Relaxed structures: InBSb2

In InBSb2, every Sb atom was replaced by P, As or Bi. Each began in the structure of InBSb2, and the atoms and the lattice relaxed within its symmetry.

InBSb2 (R3m), unstable to distortion according to a learned potential, relaxed in LDA (GPAW):
{"group": "R3m", "cell": {"a": 4.032, "c": 20.959}, "sites": [["B", "3a", 0, 0, 0.5011], ["In", "3a", 0, 0, 0.0047], ["Sb", "3a", 0, 0, 0.1364], ["Sb", "3a", 0, 0, 0.6078]]}

InBSb2 (R3m), unstable to distortion according to a learned potential, relaxed in LAK (VASP):
{"group": "R3m", "cell": {"a": 4.233, "c": 21.519}, "sites": [["B", "3a", 0, 0, 0.498], ["In", "3a", 0, 0, 0.9973], ["Sb", "3a", 0, 0, 0.3909], ["Sb", "3a", 0, 0, 0.8638]]}

InBP2 (R3m), relaxed in LAK (VASP):
{"group": "R3m", "cell": {"a": 3.718, "c": 18.946}, "sites": [["B", "3a", 0, 0, 0.5037], ["In", "3a", 0, 0, 0.0026], ["P", "3a", 0, 0, 0.1374], ["P", "3a", 0, 0, 0.6063]]}

InBAs2 (R3m), relaxed in LDA (SIESTA):
{"group": "R3m", "cell": {"a": 3.804, "c": 19.466}, "sites": [["As", "3a", 0, 0, 0.3929], ["As", "3a", 0, 0, 0.8628], ["B", "3a", 0, 0, 0.4978], ["In", "3a", 0, 0, 0.9965]]}

InBBi2 (R3m), unstable to distortion according to a learned potential, relaxed in PBEsol (Quantum ESPRESSO):
{"group": "R3m", "cell": {"a": 3.624, "c": 27.984}, "sites": [["B", "3a", 0, 0, 0.4957], ["Bi", "3a", 0, 0, 0.412], ["Bi", "3a", 0, 0, 0.8644], ["In", "3a", 0, 0, 0.9779]]}

InBBi2 (R3m), unstable to distortion according to a learned potential, relaxed in LDA (SIESTA):
{"group": "R3m", "cell": {"a": 3.619, "c": 27.839}, "sites": [["B", "3a", 0, 0, 0.496], ["Bi", "3a", 0, 0, 0.4118], ["Bi", "3a", 0, 0, 0.8648], ["In", "3a", 0, 0, 0.9774]]}

InBBi2 (R3m), held on the lattice of InBSb2, relaxed in LDA (SIESTA):
{"group": "R3m", "cell": {"a": 4.087, "c": 21.08}, "sites": [["B", "3a", 0, 0, 0.4992], ["Bi", "3a", 0, 0, 0.137], ["Bi", "3a", 0, 0, 0.6076], ["In", "3a", 0, 0, 0.0062]]}
